Tetragonal TaRuAu from first principles

The starting structure is a calculated one from the Alexandria database (agm003158968).

How was it computed?
Our DFT code relaxed the cell in r2SCAN, with our DFT code's soft PAW datasets, plane waves to 500 eV, Gaussian smearing of 0.02 eV. That geometry also served for the hybrid HSE06 (our DFT code). A copy was also relaxed with PBEsol (our DFT code) and the machine-learned potential MACE-MPA-0.

Computing times, on virtual CPUs of a shared AMD EPYC server
Method | k-points | One run
r2SCAN (our DFT code) | 10×10×10 | 38 s on 1 CPU
r2SCAN (GPAW) | 10×10×10 | not given
PBEsol (our DFT code) | 10×10×10 | 24 s on 1 CPU
MGGAC (VASP) | 10×10×10 | not given
r2SCAN+rVV10+SOC (our DFT code) | 10×10×10 | 58 s on 2 CPUs
HSE06 (our DFT code) | 5×5×5 | 52 s on 1 CPU
sX-LDA (VASP) | 5×5×5 | not given
HSE06 (VASP) | 5×5×5 | not given
MACE-MPA-0 | n/a | under 1 s on 1 CPU
PBEsol+DMFT (w2dynamics) | 10×10×10 | not given
One run is the wall time to compute the 3-atom cell from scratch, at fixed geometry with those k-points, plus any analysis of its bands, orbitals and charges, which differs between methods. Semilocal runs correct the energies, forces and stresses of HSE06 (our DFT code), sX-LDA (VASP) and HSE06 (VASP) for a coarse k-mesh, and a single run's time leaves them out. DMFT's k-points and times are for primitive cells, which can have fewer atoms, and one run covers its bands and all the iterations of its loop.

The HSE06 k-mesh is coarse, which can put its gap about 0.1 eV off.

What does the calculation predict?
Property | Method and value
Band gap (eV) | r2SCAN gives 0.00, HSE06 gives 0.35, PBEsol gives 0.00
Formation energy (eV/atom) | r2SCAN gives −0.217, PBEsol gives −0.182, MACE-MPA-0 gives −0.186
Volume per atom (Å³) | r2SCAN gives 16.33, PBEsol gives 16.05, MACE-MPA-0 gives 16.49
Bulk modulus (GPa) | PBEsol gives 231, MACE-MPA-0 gives 200
Harmonic-mean electron mass (m_e) | HSE06 gives 0.462
Harmonic-mean hole mass (m_e) | HSE06 gives 0.19
Shear modulus (GPa) | PBEsol gives 61, MACE-MPA-0 gives 72
Highest TO phonon at Γ (cm⁻¹) | PBEsol gives 211, MACE-MPA-0 gives 166

It has no band gap in r2SCAN. It has none in sX-LDA either. Dynamical mean-field theory (PBEsol+DMFT in w2dynamics; U = 4.7 eV and J = 0.62 eV on Ru d) describes the paramagnet at 600 K. Such results depend on U and J. The paramagnet is a Fermi liquid. It has a mass enhancement of 1.1 and no large unscreened d moment.

What is known of its stability?
At 0 K, PBEsol finds no imaginary vibration at the zone centre.

Where are the atoms?
The crystal is tetragonal (I4mm). Its primitive cell in POSCAR format:
TaRuAu
1.0
0 -3.3103 0
-3.3103 0 0
1.6552 -1.6552 -4.4696
Ru Ta Au
1 1 1
Direct
0.3637 0.6363 0.2726
0.0005 0.9995 0.9989
0.6786 0.3214 0.6428